Magnetic moments of In2NiF5 (Cmcm)

The starting structure is that of Tl2AlF5 (Cmcm), with Al replaced by Ni, and Tl replaced by In.

VASP relaxed the atoms and the lattice in PBE+U, with PBE PAW potentials (F, Ni_pv, In_d), a 520 eV cutoff, Gaussian smearing of 0.05 eV, U = 6.2 eV on Ni d and 5×5×3 k-points along the computed cell's own vectors. r2SCAN was run once at that geometry, with no U, from the same starting spins. The spins are collinear and spin–orbit coupling is left out, so no moment has an orbital part. An atom's moment is the part within a sphere round it, so the atoms' moments needn't add up to the cell's. In a test, such moments on V to Ni lay typically 0.2 to 0.4 μB from measured ordered moments. In a test, a search of spin orders like the one below ended with antiparallel spins for three in four known antiferromagnets, and with parallel ones for seven in eight ferromagnets.

Computing times, on virtual CPUs of a shared server
Method | k-points | Work | Runs | Total CPU time
PBE+U (VASP) | 5×5×3 | 1 cell of 16 atoms, relaxed | 24 | 12 h
r2SCAN (VASP) | 5×5×3 | 1 cell of 16 atoms, fixed geometry | 1 | 1.7 h
A total includes any relaxation, mostly from another method's geometry, and further runs for band edges, spin states, other properties or references, whose cells and meshes can differ.

A machine-learned potential finds that the relaxed structure, once disturbed, distorts and gains about 96 meV per atom or more. The atoms moved far, or the cell changed much in shape, as it relaxed. So its bonds may not be those of the starting structure. In a metal, r2SCAN tends to overstate moments. The PBE+U formation energy is against the pure elements, each relaxed by the same method but with no U on Ni. It includes the fitted corrections of Wang et al. (2021) that the Materials Project uses: −0.462 eV for each F and −2.541 eV for each Ni. In a test on known compounds, such values lay typically 0.05 eV per atom from measured enthalpies, and over 0.18 in one case of ten. It doesn't show whether the crystal is stable against other compounds.

The crystal is orthorhombic (Cmcm). Its 16-atom cell in JSON:
{"lattice_angstrom": [[4.8308, -2.9487, 0.0], [4.8308, 2.9487, 0.0], [0.0, 0.0, 8.3858]], "species": ["F", "F", "F", "F", "F", "F", "F", "F", "F", "F", "Ni", "Ni", "In", "In", "In", "In"], "fractional": [[0.3146, 0.6854, 0.4065], [0.2063, 0.2063, 0.0], [0.1063, 0.8937, 0.75], [0.7937, 0.7937, 0.0], [0.7937, 0.7937, 0.5], [0.2063, 0.2063, 0.5], [0.6854, 0.3146, 0.5935], [0.3146, 0.6854, 0.0935], [0.6854, 0.3146, 0.9065], [0.8937, 0.1063, 0.25], [0.0, 0.0, 0.5], [0.0, 0.0, 0.0], [0.8246, 0.5696, 0.75], [0.1755, 0.4304, 0.25], [0.4304, 0.1755, 0.75], [0.5696, 0.8246, 0.25]]}

Spin moments in μB, in the same order of atoms:
PBE+U: 0.02 −0.02 0.00 −0.02 0.02 0.02 0.02 −0.02 −0.02 0.00 1.83 −1.83 0.00 0.00 0.00 0.00
r2SCAN: 0.03 −0.03 0.00 −0.03 0.03 0.03 0.03 −0.03 −0.03 0.00 1.75 −1.75 0.00 0.00 0.00 0.00

Property | Method and value
Net spin moment of the 16-atom cell | PBE+U gives 0.00 μB, r2SCAN gives 0.00 μB
Formation energy | PBE+U gives −2.151 eV/atom
Volume | PBE+U gives 14.93 Å³ per atom

In PBE+U the state given has antiparallel spins that cancel, and no gap or one of under 0.1 eV. Its spins started with sizes of 1 μB on Ni. The crystal was first relaxed from a start with parallel spins, and one other pattern of signs was then tried at that geometry. That lay 7 meV per atom of Ni below the first state, so it was relaxed in its turn and is the one given. The first had parallel spins, with a net moment of 3.93 μB for this cell. So small a difference leaves the true order open. The relaxation kept the symmetry of the atoms and their starting spins. Any distortions of under 0.02 Å were then averaged out.